Computed properties of Sc3Ir2Ga4 (C2/m)

The starting structure is a calculated one from the Alexandria database (agm005610123).

Method
Our DFT code relaxed the cell in r2SCAN, with our DFT code's soft PAW datasets, plane waves to 500 eV, Gaussian smearing of 0.1 eV. That geometry also served for the hybrid HSE06 (our DFT code). A copy was also relaxed with PBEsol (our DFT code) and the machine-learned potential PET-MAD-S 1.6.

Computing times, on virtual CPUs of a shared Intel Xeon server
Method | k-points | One run
r2SCAN (our DFT code) | 8×8×5 | 1.8 min on 6 CPUs
r2SCAN (VASP) | 8×8×5 | not given
PBEsol (our DFT code) | 8×8×5 | 1.8 min on 2 CPUs
r2SCAN+SOC (our DFT code) | 8×8×5 | 3.9 min on 4 CPUs
HSE06 (our DFT code) | 8×8×5 | 2.9 min on 8 CPUs
PET-MAD-S 1.6 | n/a | under 1 s on 1 CPU
One run is the wall time to compute the 9-atom cell from scratch, at fixed geometry with those k-points, plus any analysis of its bands, orbitals and charges, which differs between methods.

HSE06 tends to make a metal's bands too wide and its moments too large, so a GGA is often nearer to measurement. The density of states is a broadened average over interpolated bands, and can be 20% or more from the value at the Fermi level itself.

Structure
The crystal is monoclinic (C2/m). Its primitive cell in fractional coordinates:
a, b, c = 5.413, 5.413, 8.05 Å; α, β, γ = 116.39°, 116.39°, 48°
Sc 0 0 0
Sc 0.3322 0.3322 0.3391
Sc 0.6678 0.6678 0.6609
Ga 0.0796 0.0796 0.4086
Ga 0.9204 0.9204 0.5914
Ga 0.3132 0.3132 0.9774
Ga 0.6868 0.6868 0.0226
Ir 0.3943 0.3943 0.7263
Ir 0.6057 0.6057 0.2737

Properties
Property | Method and value
Formation energy (eV/atom) | r2SCAN gives −0.878, PBEsol gives −0.810, PET-MAD-S 1.6 gives −0.873
Volume per atom (Å³) | r2SCAN gives 17.02, PBEsol gives 16.66, PET-MAD-S 1.6 gives 17.00
Bulk modulus (GPa) | PBEsol gives 126, PET-MAD-S 1.6 gives 118
Density of states at E_F (states/eV per atom) | r2SCAN gives 0.45, HSE06 gives 0.35, PBEsol gives 0.50
Shear modulus (GPa) | PBEsol gives 57, PET-MAD-S 1.6 gives 53
Debye temperature from elasticity (K) | PBEsol gives 332, PET-MAD-S 1.6 gives 319
Highest phonon at Γ (cm⁻¹) | PBEsol gives 278, PET-MAD-S 1.6 gives 268

It has no band gap in r2SCAN. It has none in HSE06 either.

Stability
At 0 K, PBEsol finds no imaginary vibration at the zone centre.